Crystal record: BeCdSe2 (Pna21)

The starting structure is a calculated one from the Alexandria database (agm003047117).

The geometry is from HSE06 (our DFT code, 420 eV cutoff) under symmetry constraints. Single-point runs followed with SCAN (VASP). Values from r2SCAN (our DFT code) and the machine-learned potential PET-OMat-S follow a separate relaxation.

Computing times, on virtual CPUs of a shared AMD EPYC server
Method | k-points | One run
HSE06 (our DFT code) | 4×3×4 | 92 s on 4 CPUs
r2SCAN (our DFT code) | 4×3×4 | 83 s on 2 CPUs
SCAN (VASP) | 4×3×4 | not given
TASK (VASP) | 4×3×4 | not given
HISS (our DFT code) | 2×2×2 | 46 s on 2 CPUs
PET-OMat-S | n/a | under 1 s on 1 CPU
One run is the wall time to compute the 16-atom cell from scratch, at fixed geometry with those k-points, plus any analysis of its bands, orbitals and charges, which differs between methods.

data_BeCdSe2
_symmetry_space_group_name_H-M 'Pna21'
_symmetry_Int_Tables_number 33
_cell_length_a 6.786
_cell_length_b 8.024
_cell_length_c 6.516
_cell_angle_alpha 90
_cell_angle_beta 90
_cell_angle_gamma 90
loop_
_atom_site_label
_atom_site_fract_x
_atom_site_fract_y
_atom_site_fract_z
Be1 0.0715 0.6258 0.0017
Se1 0.4468 0.0981 0.1576
Se2 0.1098 0.1521 0.5958
Cd1 0.0892 0.1224 0.0003

Be has 4 Se at 2.23 to 2.26 Å; Cd has 4 Se at 2.64 to 2.66 Å.

At 0 K, PBEsol in our DFT code finds no imaginary vibration at the zone centre.

Property | Method and value
Band gap (eV) | HSE06 gives 2.83, r2SCAN gives 2.38, SCAN gives 2.32
Formation energy (eV/atom) | HSE06 gives −0.822, r2SCAN gives −0.826, PET-OMat-S gives −0.687
Volume per atom (Å³) | HSE06 gives 22.18, r2SCAN gives 22.23, PET-OMat-S gives 22.72
Bulk modulus (GPa) | PET-OMat-S gives 57
Harmonic-mean electron mass (m_e) | r2SCAN gives 0.189
Harmonic-mean hole mass (m_e) | r2SCAN gives 0.42
Shear modulus (GPa) | PET-OMat-S gives 27
Debye temperature from elasticity (K) | PET-OMat-S gives 270

In HSE06 the gap is direct.